Relaxed structures: W3MoS2Se6

Biaxial strain was applied to W3MoS2Se6 in the (0001) plane. Positive strain is tensile. The atoms and the rest of the lattice relaxed, so that the only stress is the imposed one.

W3MoS2Se6 (P3m1), relaxed in r2SCAN+D3(BJ) (our DFT code):
{"group": "P3m1", "cell": {"a": 3.263, "c": 25.813}, "sites": [["Mo", "1b", "1/3", "2/3", 0.7525], ["S", "1b", "1/3", "2/3", 0.0574], ["S", "1b", "1/3", "2/3", 0.9389], ["Se", "1a", 0, 0, 0.1792], ["Se", "1a", 0, 0, 0.3091], ["Se", "1a", 0, 0, 0.6878], ["Se", "1a", 0, 0, 0.8171], ["Se", "1b", "1/3", "2/3", 0.4336], ["Se", "1b", "1/3", "2/3", 0.5635], ["W", "1a", 0, 0, 0.4986], ["W", "1a", 0, 0, 0.9981], ["W", "1b", "1/3", "2/3", 0.2441]]}

W3MoS2Se6 (P3m1), relaxed in rVV10 (our DFT code):
{"group": "P3m1", "cell": {"a": 3.315, "c": 26.016}, "sites": [["Mo", "1b", "1/3", "2/3", 0.7529], ["S", "1b", "1/3", "2/3", 0.0578], ["S", "1b", "1/3", "2/3", 0.9385], ["Se", "1a", 0, 0, 0.178], ["Se", "1a", 0, 0, 0.3095], ["Se", "1a", 0, 0, 0.6875], ["Se", "1a", 0, 0, 0.8183], ["Se", "1b", "1/3", "2/3", 0.4328], ["Se", "1b", "1/3", "2/3", 0.5643], ["W", "1a", 0, 0, 0.4985], ["W", "1a", 0, 0, 0.9982], ["W", "1b", "1/3", "2/3", 0.2437]]}

W3MoS2Se6 (P3m1), relaxed in optPBE-vdW (VASP):
{"group": "P3m1", "cell": {"a": 3.304, "c": 26.625}, "sites": [["Mo", "1b", "1/3", "2/3", 0.7528], ["S", "1b", "1/3", "2/3", 0.0562], ["S", "1b", "1/3", "2/3", 0.94], ["Se", "1a", 0, 0, 0.1799], ["Se", "1a", 0, 0, 0.3078], ["Se", "1a", 0, 0, 0.6892], ["Se", "1a", 0, 0, 0.8163], ["Se", "1b", "1/3", "2/3", 0.4346], ["Se", "1b", "1/3", "2/3", 0.5626], ["W", "1a", 0, 0, 0.4986], ["W", "1a", 0, 0, 0.9981], ["W", "1b", "1/3", "2/3", 0.2438]]}

W3MoS2Se6 (P3m1), relaxed in HSE06+D3(BJ) (our DFT code):
{"group": "P3m1", "cell": {"a": 3.204, "c": 24.764}, "sites": [["Mo", "1b", "1/3", "2/3", 0.7522], ["S", "1b", "1/3", "2/3", 0.06], ["S", "1b", "1/3", "2/3", 0.9362], ["Se", "1a", 0, 0, 0.1768], ["Se", "1a", 0, 0, 0.3125], ["Se", "1a", 0, 0, 0.6849], ["Se", "1a", 0, 0, 0.8194], ["Se", "1b", "1/3", "2/3", 0.4305], ["Se", "1b", "1/3", "2/3", 0.5663], ["W", "1a", 0, 0, 0.4984], ["W", "1a", 0, 0, 0.9981], ["W", "1b", "1/3", "2/3", 0.2446]]}

W3MoS2Se6 (P3m1), -0.75% biaxial strain in the (0001) plane, relaxed in r2SCAN+D3(BJ) (our DFT code):
{"group": "P3m1", "cell": {"a": 3.238, "c": 25.891}, "sites": [["Mo", "1b", "1/3", "2/3", 0.7525], ["S", "1b", "1/3", "2/3", 0.0575], ["S", "1b", "1/3", "2/3", 0.9387], ["Se", "1a", 0, 0, 0.179], ["Se", "1a", 0, 0, 0.3092], ["Se", "1a", 0, 0, 0.6877], ["Se", "1a", 0, 0, 0.8173], ["Se", "1b", "1/3", "2/3", 0.4335], ["Se", "1b", "1/3", "2/3", 0.5637], ["W", "1a", 0, 0, 0.4986], ["W", "1a", 0, 0, 0.9981], ["W", "1b", "1/3", "2/3", 0.2441]]}

W3MoS2Se6 (P3m1), -0.75% biaxial strain in the (0001) plane, relaxed in rVV10 (our DFT code):
{"group": "P3m1", "cell": {"a": 3.29, "c": 26.113}, "sites": [["Mo", "1b", "1/3", "2/3", 0.7529], ["S", "1b", "1/3", "2/3", 0.0579], ["S", "1b", "1/3", "2/3", 0.9384], ["Se", "1a", 0, 0, 0.1778], ["Se", "1a", 0, 0, 0.3095], ["Se", "1a", 0, 0, 0.6874], ["Se", "1a", 0, 0, 0.8184], ["Se", "1b", "1/3", "2/3", 0.4327], ["Se", "1b", "1/3", "2/3", 0.5644], ["W", "1a", 0, 0, 0.4985], ["W", "1a", 0, 0, 0.9982], ["W", "1b", "1/3", "2/3", 0.2437]]}

W3MoS2Se6 (P3m1), -0.75% biaxial strain in the (0001) plane, relaxed in optPBE-vdW (VASP):
{"group": "P3m1", "cell": {"a": 3.28, "c": 26.714}, "sites": [["Mo", "1b", "1/3", "2/3", 0.7528], ["S", "1b", "1/3", "2/3", 0.0563], ["S", "1b", "1/3", "2/3", 0.9399], ["Se", "1a", 0, 0, 0.1798], ["Se", "1a", 0, 0, 0.3079], ["Se", "1a", 0, 0, 0.6891], ["Se", "1a", 0, 0, 0.8165], ["Se", "1b", "1/3", "2/3", 0.4345], ["Se", "1b", "1/3", "2/3", 0.5627], ["W", "1a", 0, 0, 0.4986], ["W", "1a", 0, 0, 0.9981], ["W", "1b", "1/3", "2/3", 0.2438]]}

W3MoS2Se6 (P3m1), -0.75% biaxial strain in the (0001) plane, relaxed in HSE06+D3(BJ) (our DFT code):
{"group": "P3m1", "cell": {"a": 3.18, "c": 24.817}, "sites": [["Mo", "1b", "1/3", "2/3", 0.7521], ["S", "1b", "1/3", "2/3", 0.0603], ["S", "1b", "1/3", "2/3", 0.9361], ["Se", "1a", 0, 0, 0.1765], ["Se", "1a", 0, 0, 0.3126], ["Se", "1a", 0, 0, 0.6846], ["Se", "1a", 0, 0, 0.8195], ["Se", "1b", "1/3", "2/3", 0.4305], ["Se", "1b", "1/3", "2/3", 0.5666], ["W", "1a", 0, 0, 0.4985], ["W", "1a", 0, 0, 0.9982], ["W", "1b", "1/3", "2/3", 0.2445]]}

W3MoS2Se6 (P3m1), +0.75% biaxial strain in the (0001) plane, relaxed in r2SCAN+D3(BJ) (our DFT code):
{"group": "P3m1", "cell": {"a": 3.287, "c": 25.734}, "sites": [["Mo", "1b", "1/3", "2/3", 0.7525], ["S", "1b", "1/3", "2/3", 0.0573], ["S", "1b", "1/3", "2/3", 0.939], ["Se", "1a", 0, 0, 0.1794], ["Se", "1a", 0, 0, 0.309], ["Se", "1a", 0, 0, 0.6879], ["Se", "1a", 0, 0, 0.817], ["Se", "1b", "1/3", "2/3", 0.4338], ["Se", "1b", "1/3", "2/3", 0.5634], ["W", "1a", 0, 0, 0.4986], ["W", "1a", 0, 0, 0.9981], ["W", "1b", "1/3", "2/3", 0.2442]]}

W3MoS2Se6 (P3m1), +0.75% biaxial strain in the (0001) plane, relaxed in rVV10 (our DFT code):
{"group": "P3m1", "cell": {"a": 3.34, "c": 25.921}, "sites": [["Mo", "1b", "1/3", "2/3", 0.7528], ["S", "1b", "1/3", "2/3", 0.0577], ["S", "1b", "1/3", "2/3", 0.9386], ["Se", "1a", 0, 0, 0.1782], ["Se", "1a", 0, 0, 0.3094], ["Se", "1a", 0, 0, 0.6875], ["Se", "1a", 0, 0, 0.8181], ["Se", "1b", "1/3", "2/3", 0.4329], ["Se", "1b", "1/3", "2/3", 0.5642], ["W", "1a", 0, 0, 0.4985], ["W", "1a", 0, 0, 0.9982], ["W", "1b", "1/3", "2/3", 0.2438]]}

W3MoS2Se6 (P3m1), +0.75% biaxial strain in the (0001) plane, relaxed in optPBE-vdW (VASP):
{"group": "P3m1", "cell": {"a": 3.329, "c": 26.527}, "sites": [["Mo", "1b", "1/3", "2/3", 0.7527], ["S", "1b", "1/3", "2/3", 0.0561], ["S", "1b", "1/3", "2/3", 0.9401], ["Se", "1a", 0, 0, 0.1801], ["Se", "1a", 0, 0, 0.3077], ["Se", "1a", 0, 0, 0.6892], ["Se", "1a", 0, 0, 0.8162], ["Se", "1b", "1/3", "2/3", 0.4348], ["Se", "1b", "1/3", "2/3", 0.5624], ["W", "1a", 0, 0, 0.4986], ["W", "1a", 0, 0, 0.9981], ["W", "1b", "1/3", "2/3", 0.2439]]}

W3MoS2Se6 (P3m1), +0.75% biaxial strain in the (0001) plane, relaxed in HSE06+D3(BJ) (our DFT code):
{"group": "P3m1", "cell": {"a": 3.228, "c": 24.689}, "sites": [["Mo", "1b", "1/3", "2/3", 0.752], ["S", "1b", "1/3", "2/3", 0.06], ["S", "1b", "1/3", "2/3", 0.9364], ["Se", "1a", 0, 0, 0.1769], ["Se", "1a", 0, 0, 0.3123], ["Se", "1a", 0, 0, 0.6849], ["Se", "1a", 0, 0, 0.8191], ["Se", "1b", "1/3", "2/3", 0.4308], ["Se", "1b", "1/3", "2/3", 0.5662], ["W", "1a", 0, 0, 0.4985], ["W", "1a", 0, 0, 0.9982], ["W", "1b", "1/3", "2/3", 0.2446]]}

W3MoS2Se6 (P3m1), +1.5% biaxial strain in the (0001) plane, relaxed in r2SCAN+D3(BJ) (our DFT code):
{"group": "P3m1", "cell": {"a": 3.312, "c": 25.658}, "sites": [["Mo", "1b", "1/3", "2/3", 0.7524], ["S", "1b", "1/3", "2/3", 0.0572], ["S", "1b", "1/3", "2/3", 0.9391], ["Se", "1a", 0, 0, 0.1795], ["Se", "1a", 0, 0, 0.3088], ["Se", "1a", 0, 0, 0.688], ["Se", "1a", 0, 0, 0.8168], ["Se", "1b", "1/3", "2/3", 0.4339], ["Se", "1b", "1/3", "2/3", 0.5633], ["W", "1a", 0, 0, 0.4986], ["W", "1a", 0, 0, 0.9981], ["W", "1b", "1/3", "2/3", 0.2442]]}

W3MoS2Se6 (P3m1), +1.5% biaxial strain in the (0001) plane, relaxed in rVV10 (our DFT code):
{"group": "P3m1", "cell": {"a": 3.365, "c": 25.828}, "sites": [["Mo", "1b", "1/3", "2/3", 0.7528], ["S", "1b", "1/3", "2/3", 0.0576], ["S", "1b", "1/3", "2/3", 0.9386], ["Se", "1a", 0, 0, 0.1783], ["Se", "1a", 0, 0, 0.3093], ["Se", "1a", 0, 0, 0.6876], ["Se", "1a", 0, 0, 0.818], ["Se", "1b", "1/3", "2/3", 0.433], ["Se", "1b", "1/3", "2/3", 0.5641], ["W", "1a", 0, 0, 0.4986], ["W", "1a", 0, 0, 0.9981], ["W", "1b", "1/3", "2/3", 0.2438]]}

W3MoS2Se6 (P3m1), +1.5% biaxial strain in the (0001) plane, relaxed in optPBE-vdW (VASP):
{"group": "P3m1", "cell": {"a": 3.354, "c": 26.435}, "sites": [["Mo", "1b", "1/3", "2/3", 0.7527], ["S", "1b", "1/3", "2/3", 0.056], ["S", "1b", "1/3", "2/3", 0.9402], ["Se", "1a", 0, 0, 0.1802], ["Se", "1a", 0, 0, 0.3076], ["Se", "1a", 0, 0, 0.6893], ["Se", "1a", 0, 0, 0.8161], ["Se", "1b", "1/3", "2/3", 0.4349], ["Se", "1b", "1/3", "2/3", 0.5623], ["W", "1a", 0, 0, 0.4986], ["W", "1a", 0, 0, 0.9981], ["W", "1b", "1/3", "2/3", 0.2439]]}

W3MoS2Se6 (P3m1), +1.5% biaxial strain in the (0001) plane, relaxed in HSE06+D3(BJ) (our DFT code):
{"group": "P3m1", "cell": {"a": 3.252, "c": 24.627}, "sites": [["Mo", "1b", "1/3", "2/3", 0.752], ["S", "1b", "1/3", "2/3", 0.0598], ["S", "1b", "1/3", "2/3", 0.9366], ["Se", "1a", 0, 0, 0.1771], ["Se", "1a", 0, 0, 0.3121], ["Se", "1a", 0, 0, 0.6851], ["Se", "1a", 0, 0, 0.8189], ["Se", "1b", "1/3", "2/3", 0.431], ["Se", "1b", "1/3", "2/3", 0.566], ["W", "1a", 0, 0, 0.4985], ["W", "1a", 0, 0, 0.9982], ["W", "1b", "1/3", "2/3", 0.2446]]}

W3MoS2Se6 (P3m1), +1.5% biaxial strain in the (0001) plane, other dimensions held, relaxed in r2SCAN+D3(BJ) (our DFT code):
{"group": "P3m1", "cell": {"a": 3.312, "c": 25.812}, "sites": [["Mo", "1b", "1/3", "2/3", 0.7524], ["S", "1b", "1/3", "2/3", 0.0568], ["S", "1b", "1/3", "2/3", 0.9394], ["Se", "1a", 0, 0, 0.1799], ["Se", "1a", 0, 0, 0.3085], ["Se", "1a", 0, 0, 0.6883], ["Se", "1a", 0, 0, 0.8164], ["Se", "1b", "1/3", "2/3", 0.4343], ["Se", "1b", "1/3", "2/3", 0.5629], ["W", "1a", 0, 0, 0.4986], ["W", "1a", 0, 0, 0.9981], ["W", "1b", "1/3", "2/3", 0.2442]]}

W3MoS2Se6 (P3m1), +1.5% biaxial strain in the (0001) plane, other dimensions held, relaxed in rVV10 (our DFT code):
{"group": "P3m1", "cell": {"a": 3.365, "c": 26.016}, "sites": [["Mo", "1b", "1/3", "2/3", 0.7527], ["S", "1b", "1/3", "2/3", 0.0573], ["S", "1b", "1/3", "2/3", 0.9391], ["Se", "1a", 0, 0, 0.1788], ["Se", "1a", 0, 0, 0.3089], ["Se", "1a", 0, 0, 0.6879], ["Se", "1a", 0, 0, 0.8175], ["Se", "1b", "1/3", "2/3", 0.4335], ["Se", "1b", "1/3", "2/3", 0.5637], ["W", "1a", 0, 0, 0.4986], ["W", "1a", 0, 0, 0.9982], ["W", "1b", "1/3", "2/3", 0.2438]]}

W3MoS2Se6 (P3m1), +1.5% biaxial strain in the (0001) plane, other dimensions held, relaxed in optPBE-vdW (VASP):
{"group": "P3m1", "cell": {"a": 3.354, "c": 26.621}, "sites": [["Mo", "1b", "1/3", "2/3", 0.7527], ["S", "1b", "1/3", "2/3", 0.0556], ["S", "1b", "1/3", "2/3", 0.9405], ["Se", "1a", 0, 0, 0.1806], ["Se", "1a", 0, 0, 0.3072], ["Se", "1a", 0, 0, 0.6897], ["Se", "1a", 0, 0, 0.8157], ["Se", "1b", "1/3", "2/3", 0.4353], ["Se", "1b", "1/3", "2/3", 0.5619], ["W", "1a", 0, 0, 0.4986], ["W", "1a", 0, 0, 0.9981], ["W", "1b", "1/3", "2/3", 0.2439]]}

W3MoS2Se6 (P3m1), +1.5% biaxial strain in the (0001) plane, other dimensions held, relaxed in HSE06+D3(BJ) (our DFT code):
{"group": "P3m1", "cell": {"a": 3.252, "c": 24.748}, "sites": [["Mo", "1b", "1/3", "2/3", 0.7519], ["S", "1b", "1/3", "2/3", 0.0596], ["S", "1b", "1/3", "2/3", 0.9369], ["Se", "1a", 0, 0, 0.1775], ["Se", "1a", 0, 0, 0.3119], ["Se", "1a", 0, 0, 0.6853], ["Se", "1a", 0, 0, 0.8185], ["Se", "1b", "1/3", "2/3", 0.4313], ["Se", "1b", "1/3", "2/3", 0.5657], ["W", "1a", 0, 0, 0.4985], ["W", "1a", 0, 0, 0.9982], ["W", "1b", "1/3", "2/3", 0.2447]]}
